Relaxed structures: BC2N

Biaxial strain was applied to BC2N in the (010) plane. Positive strain is tensile. The atoms and the rest of the lattice relaxed, so that the only stress is the imposed one.

BC2N (P2221), relaxed in PBEsol (VASP):
{"group": "P222_1", "cell": {"a": 3.582, "b": 3.632, "c": 3.587}, "sites": [["B", "2a", 0.2521, 0, 0], ["C", "2b", 0.2544, 0.5, 0.5], ["C", "2d", 0.5, 0.2579, 0.25], ["N", "2c", 0, 0.2587, 0.75]]}

BC2N (P2221), -0.8% biaxial strain in the (010) plane, relaxed in PBEsol (VASP):
{"group": "P222_1", "cell": {"a": 3.553, "b": 3.642, "c": 3.559}, "sites": [["B", "2a", 0.2519, 0, 0], ["C", "2b", 0.2541, 0.5, 0.5], ["C", "2d", 0.5, 0.2582, 0.25], ["N", "2c", 0, 0.2592, 0.75]]}

BC2N (P2221), -1.6% biaxial strain in the (010) plane, relaxed in PBEsol (VASP):
{"group": "P222_1", "cell": {"a": 3.524, "b": 3.651, "c": 3.53}, "sites": [["B", "2a", 0.2517, 0, 0], ["C", "2b", 0.2539, 0.5, 0.5], ["C", "2d", 0.5, 0.2584, 0.25], ["N", "2c", 0, 0.2597, 0.75]]}

BC2N (P2221), -2.4% biaxial strain in the (010) plane, relaxed in PBEsol (VASP):
{"group": "P222_1", "cell": {"a": 3.496, "b": 3.661, "c": 3.501}, "sites": [["B", "2a", 0.2515, 0, 0], ["C", "2b", 0.2537, 0.5, 0.5], ["C", "2d", 0.5, 0.2587, 0.25], ["N", "2c", 0, 0.2602, 0.75]]}

BC2N (P2221), -2.4% biaxial strain in the (010) plane, other dimensions held, relaxed in PBEsol (VASP):
{"group": "P222_1", "cell": {"a": 3.496, "b": 3.632, "c": 3.501}, "sites": [["B", "2a", 0.2514, 0, 0], ["C", "2b", 0.2536, 0.5, 0.5], ["C", "2d", 0.5, 0.2584, 0.25], ["N", "2c", 0, 0.2598, 0.75]]}
